CaSnBi2 (P4/mmm)

CaSnBi2 was modelled from CaPb3 (Pm-3m) by replacing 33.3% of the Pb by Sn in an ordered pattern, then replacing Pb by Bi.

VASP relaxed the cell in r2SCAN, with PBE PAW potentials (Ca_sv, Sn_d, Bi_d), a 500 eV cutoff, Gaussian smearing of 0.1 eV. That geometry also served for PBEsol+D3(BJ) (GPAW). A copy was also relaxed with PBEsol (VASP) and the machine-learned potential PET-OMAD-S.

Computing times, on virtual CPUs of a shared Intel Xeon server
Method | k-points | One run
r2SCAN (VASP) | 8×8×8 | not given
r2SCAN (GPAW) | 8×8×8 | 94 s on 6 CPUs
PBEsol (VASP) | 8×8×8 | not given
PBEsol+D3(BJ) (GPAW) | 8×8×8 | 88 s on 2 CPUs
LAK (VASP) | 8×8×8 | not given
PET-OMAD-S | n/a | under 1 s on 1 CPU
One run is the wall time to compute the 4-atom cell from scratch, at fixed geometry with those k-points, plus any analysis of its bands, orbitals and charges, which differs between methods.

The Fermi velocity is from interpolated bands, which at times puts it 10 to 20% too low. The density of states is a broadened average over interpolated bands, and can be 20% or more from the value at the Fermi level itself.

data_CaSnBi2
_symmetry_space_group_name_H-M 'P4/mmm'
_symmetry_Int_Tables_number 123
_cell_length_a 5.066
_cell_length_b 5.066
_cell_length_c 4.606
_cell_angle_alpha 90
_cell_angle_beta 90
_cell_angle_gamma 90
loop_
_atom_site_label
_atom_site_fract_x
_atom_site_fract_y
_atom_site_fract_z
Ca1 0 0 0
Sn1 0.5 0.5 0
Bi1 0 0.5 0.5

Property | r2SCAN | PBEsol | PET-OMAD-S | PBEsol+D3(BJ)
Formation energy (eV/atom) | −0.370 | −0.434 | −0.453 | n/a
Volume per atom (Å³) | 29.55 | 28.51 | 28.48 | n/a
Bulk modulus (GPa) | n/a | n/a | 47 | n/a
Density of states at E_F (states/eV per atom) | 0.50 | 0.55 | n/a | 0.55
Mean Fermi velocity (10⁵ m/s) | 8.5 | 7.9 | n/a | 7.8

It has no band gap in r2SCAN, and the states at the Fermi level are mainly Bi p and Sn p.

At 0 K, PET-OMAD-S finds it unstable, with imaginary vibration in a supercell of 32 atoms (down to 43i cm⁻¹).